Orthorhombic Li2ZnCoF7 from first principles

The starting structure is that of Na2CoNiF7 (Imma), with Ni replaced by Zn, and Na replaced by Li.

Method
VASP relaxed the atoms and the lattice in PBE+U, with PBE PAW potentials (Li_sv, F, Co, Zn), a 520 eV cutoff, Gaussian smearing of 0.05 eV, U = 3.32 eV on Co d and 5×5×5 k-points along the computed cell's own vectors. r2SCAN was run once at that geometry, with no U, from the same starting spins. The spins are collinear and spin–orbit coupling is left out, so no moment has an orbital part. An atom's moment is the part within a sphere round it, so the atoms' moments needn't add up to the cell's. In a test, such moments on V to Ni lay typically 0.2 to 0.4 μB from measured ordered moments. In a test, a search of spin orders like the one below ended with antiparallel spins for three in four known antiferromagnets, and with parallel ones for seven in eight ferromagnets.

Computing times, on virtual CPUs of a shared Intel Xeon server
Method | k-points | Work | Runs | Total CPU time
PBE+U (VASP) | 5×5×5 | 1 cell of 22 atoms, relaxed | 14 | 12 h
r2SCAN (VASP) | 5×5×5 | 1 cell of 22 atoms, fixed geometry | 1 | 17 h
A total includes any relaxation, mostly from another method's geometry, and further runs for band edges, spin states, other properties or references, whose cells and meshes can differ.

A machine-learned potential finds that the relaxed structure, once disturbed, distorts and gains about 23 meV per atom or more. The PBE+U formation energy is against the pure elements, each relaxed by the same method but with no U on Co. It includes the fitted corrections of Wang et al. (2021) that the Materials Project uses: −0.462 eV for each F and −1.638 eV for each Co. In a test on known compounds, such values lay typically 0.05 eV per atom from measured enthalpies, and over 0.18 in one case of ten. It doesn't show whether the crystal is stable against other compounds.

Results
Net spin moment of the 22-atom cell: PBE+U gives 0.00 μB, r2SCAN gives 0.00 μB
Formation energy: PBE+U gives −2.614 eV/atom
Volume: PBE+U gives 11.88 Å³ per atom

In PBE+U the state given has antiparallel spins that cancel, and a gap at the computed k-points. Its spins started with sizes of 4 μB on Co. The crystal was first relaxed from a start with parallel spins, and one other pattern of signs was then tried at that geometry. That lay 50 meV per atom of Co below the first state, so it was relaxed in its turn and is the one given. The first had parallel spins, with a net moment of 8.00 μB for this cell. An order that wasn't tried may lie lower. The same was done from low starting moments on Co, which ended 24 meV per atom higher, with no moment on Co. The relaxation kept the symmetry of the atoms and their starting spins. Any distortions of under 0.02 Å were then averaged out.

Structure
The crystal is orthorhombic (Imma). Its 22-atom cell in extended XYZ format, in Å:
22
Lattice="-3.7276 5.1365 3.413 3.7276 -5.1365 3.413 3.7276 5.1365 -3.413" pbc="T T T"
Li 0 5.136 0
Li 0 0 0
Li 1.864 2.568 1.707
Li -1.864 2.568 1.707
F 3.728 0.941 1.775
F 3.728 4.195 1.775
F 5.368 1.25 -0.37
F 2.087 3.887 -0.37
F 1.641 -1.25 3.043
F 2.087 1.25 -0.37
F 1.641 3.887 3.783
F 2.087 6.386 0.37
F 1.641 1.25 3.783
F -1.641 3.887 3.783
F 3.728 -2.568 2.184
F 0 4.195 1.638
F 0 0.941 1.638
F 0 7.705 1.229
Co 1.864 2.568 -1.707
Co 1.864 -2.568 1.707
Zn 3.728 0 0
Zn 0 0 3.413

Spin moments in μB, in the same order of atoms:
PBE+U: 0.00 0.00 0.00 0.00 0.00 0.00 −0.11 0.11 −0.11 0.11 0.11 −0.11 0.11 −0.11 0.00 0.00 0.00 0.00 3.24 −3.24 0.00 0.00
r2SCAN: 0.00 0.00 0.00 0.00 0.00 0.00 −0.12 0.12 −0.12 0.12 0.12 −0.12 0.12 −0.12 0.00 0.00 0.00 0.00 3.20 −3.20 0.00 0.00